Monoclinic CuHfZr from first principles

This crystal was derived from CuZr2 (C2/m) by replacing 50% of the Zr by Hf in an ordered pattern.

Structure relaxed by PBEsol in a DFT program. Also run on that structure: r2SCAN. Relaxed separately: the machine-learned potential SevenNet-l3i5.

Computing times, on virtual CPUs of a shared Intel Xeon (Granite Rapids) server
Method | k-points | One run
PBEsol | 11×11×11 | 2.2 min on 4 CPUs
r2SCAN | 11×11×11 | 3.1 min on 2 CPUs
SevenNet-l3i5 | n/a | under 1 s on 1 CPU
One run is the wall time to compute the 6-atom cell from scratch, at fixed geometry with those k-points, plus any analysis of its bands, orbitals and charges, which differs between methods.

The density of states is a broadened average over interpolated bands, and can be 20% or more from the value at the Fermi level itself.

data_CuHfZr
_symmetry_space_group_name_H-M 'C2/m'
_symmetry_Int_Tables_number 12
_cell_length_a 10.351
_cell_length_b 3.197
_cell_length_c 8.015
_cell_angle_alpha 90
_cell_angle_beta 123.31
_cell_angle_gamma 90
loop_
_atom_site_label
_atom_site_fract_x
_atom_site_fract_y
_atom_site_fract_z
Cu1 0.634 0 0.1498
Hf1 0.0785 0 0.8429
Zr1 0.3426 0 0.4424

At 0 K, SevenNet-l3i5 finds no imaginary vibration in a supercell of 12 atoms. Its PBEsol energy of mixing from CuZr2 and CuHf2 in the C2/m structure is +5 meV/atom.

Property | Method and value
Formation energy (eV/atom) | PBEsol gives −0.081, SevenNet-l3i5 gives −0.101
Volume per atom (Å³) | PBEsol gives 18.47, SevenNet-l3i5 gives 19.26
Bulk modulus (GPa) | SevenNet-l3i5 gives 94
Density of states within 0.4 eV of E_F (states/eV per atom) | PBEsol gives 0.99, r2SCAN gives 0.91

It has no band gap in PBEsol, and the states at the Fermi level are mainly Hf d and Zr d.